Relaxed structures: HfSn3O8

Biaxial strain was applied to HfSn3O8 in the (010) plane. Positive strain is tensile. Indices refer to the conventional cell of the ordered crystal (Pmmm). On the tetragonal axes of the simpler crystal in which Sn and Hf aren't told apart, (010) is of the type {110}. The atoms and the rest of the lattice relaxed, so that the only stress is the imposed one.

HfSn3O8 (Pmmm), relaxed in PBEsol (VASP):
{"group": "Pmmm", "cell": {"a": 3.205, "b": 6.762, "c": 6.79}, "sites": [["Hf", "1f", 0.5, 0.5, 0], ["O", "2m", 0, 0.3063, 0], ["O", "2n", 0, 0.194, 0.5], ["O", "2s", 0.5, 0, 0.1944], ["O", "2t", 0.5, 0.5, 0.3055], ["Sn", "1a", 0, 0, 0], ["Sn", "1d", 0.5, 0, 0.5], ["Sn", "1g", 0, 0.5, 0.5]]}

HfSn3O8 (Pmmm), relaxed in PBE (SIESTA):
{"group": "Pmmm", "cell": {"a": 3.266, "b": 6.859, "c": 6.892}, "sites": [["Hf", "1f", 0.5, 0.5, 0], ["O", "2m", 0, 0.3087, 0], ["O", "2n", 0, 0.1929, 0.5], ["O", "2s", 0.5, 0, 0.1933], ["O", "2t", 0.5, 0.5, 0.3052], ["Sn", "1a", 0, 0, 0], ["Sn", "1d", 0.5, 0, 0.5], ["Sn", "1g", 0, 0.5, 0.5]]}

HfSn3O8 (Pmmm), +1.5% biaxial strain in the (010) plane, relaxed in PBEsol (VASP):
{"group": "Pmmm", "cell": {"a": 3.253, "b": 6.721, "c": 6.892}, "sites": [["Hf", "1f", 0.5, 0.5, 0], ["O", "2m", 0, 0.3075, 0], ["O", "2n", 0, 0.193, 0.5], ["O", "2s", 0.5, 0, 0.1939], ["O", "2t", 0.5, 0.5, 0.3055], ["Sn", "1a", 0, 0, 0], ["Sn", "1d", 0.5, 0, 0.5], ["Sn", "1g", 0, 0.5, 0.5]]}

HfSn3O8 (Pmmm), +1.5% biaxial strain in the (010) plane, relaxed in PBE (SIESTA):
{"group": "Pmmm", "cell": {"a": 3.315, "b": 6.822, "c": 6.996}, "sites": [["Hf", "1f", 0.5, 0.5, 0], ["O", "2m", 0, 0.3099, 0], ["O", "2n", 0, 0.192, 0.5], ["O", "2s", 0.5, 0, 0.1927], ["O", "2t", 0.5, 0.5, 0.3052], ["Sn", "1a", 0, 0, 0], ["Sn", "1d", 0.5, 0, 0.5], ["Sn", "1g", 0, 0.5, 0.5]]}

HfSn3O8 (Pmmm), +3% biaxial strain in the (010) plane, relaxed in PBEsol (VASP):
{"group": "Pmmm", "cell": {"a": 3.301, "b": 6.681, "c": 6.994}, "sites": [["Hf", "1f", 0.5, 0.5, 0], ["O", "2m", 0, 0.3087, 0], ["O", "2n", 0, 0.192, 0.5], ["O", "2s", 0.5, 0, 0.1932], ["O", "2t", 0.5, 0.5, 0.3055], ["Sn", "1a", 0, 0, 0], ["Sn", "1d", 0.5, 0, 0.5], ["Sn", "1g", 0, 0.5, 0.5]]}

HfSn3O8 (Pmmm), +3% biaxial strain in the (010) plane, relaxed in PBE (SIESTA):
{"group": "Pmmm", "cell": {"a": 3.364, "b": 6.785, "c": 7.099}, "sites": [["Hf", "1f", 0.5, 0.5, 0], ["O", "2m", 0, 0.311, 0], ["O", "2n", 0, 0.1911, 0.5], ["O", "2s", 0.5, 0, 0.1921], ["O", "2t", 0.5, 0.5, 0.3051], ["Sn", "1a", 0, 0, 0], ["Sn", "1d", 0.5, 0, 0.5], ["Sn", "1g", 0, 0.5, 0.5]]}

HfSn3O8 (Pmmm), +4.5% biaxial strain in the (010) plane, relaxed in PBEsol (VASP):
{"group": "Pmmm", "cell": {"a": 3.349, "b": 6.642, "c": 7.096}, "sites": [["Hf", "1f", 0.5, 0.5, 0], ["O", "2m", 0, 0.3099, 0], ["O", "2n", 0, 0.1911, 0.5], ["O", "2s", 0.5, 0, 0.1926], ["O", "2t", 0.5, 0.5, 0.3054], ["Sn", "1a", 0, 0, 0], ["Sn", "1d", 0.5, 0, 0.5], ["Sn", "1g", 0, 0.5, 0.5]]}

HfSn3O8 (Pmmm), +4.5% biaxial strain in the (010) plane, relaxed in PBE (SIESTA):
{"group": "Pmmm", "cell": {"a": 3.413, "b": 6.75, "c": 7.202}, "sites": [["Hf", "1f", 0.5, 0.5, 0], ["O", "2m", 0, 0.3122, 0], ["O", "2n", 0, 0.1903, 0.5], ["O", "2s", 0.5, 0, 0.1913], ["O", "2t", 0.5, 0.5, 0.305], ["Sn", "1a", 0, 0, 0], ["Sn", "1d", 0.5, 0, 0.5], ["Sn", "1g", 0, 0.5, 0.5]]}

HfSn3O8 (Pmmm), +4.5% biaxial strain in the (010) plane, other dimensions held, relaxed in PBEsol (VASP) (doubtful):
{"group": "Pmmm", "cell": {"a": 3.349, "b": 6.762, "c": 7.096}, "sites": [["Hf", "1f", 0.5, 0.5, 0], ["O", "2m", 0, 0.3101, 0], ["O", "2n", 0, 0.1913, 0.5], ["O", "2s", 0.5, 0, 0.192], ["O", "2t", 0.5, 0.5, 0.3059], ["Sn", "1a", 0, 0, 0], ["Sn", "1d", 0.5, 0, 0.5], ["Sn", "1g", 0, 0.5, 0.5]]}

HfSn3O8 (Pmmm), +4.5% biaxial strain in the (010) plane, other dimensions held, relaxed in PBE (SIESTA):
{"group": "Pmmm", "cell": {"a": 3.413, "b": 6.859, "c": 7.202}, "sites": [["Hf", "1f", 0.5, 0.5, 0], ["O", "2m", 0, 0.3125, 0], ["O", "2n", 0, 0.1904, 0.5], ["O", "2s", 0.5, 0, 0.1908], ["O", "2t", 0.5, 0.5, 0.3054], ["Sn", "1a", 0, 0, 0], ["Sn", "1d", 0.5, 0, 0.5], ["Sn", "1g", 0, 0.5, 0.5]]}
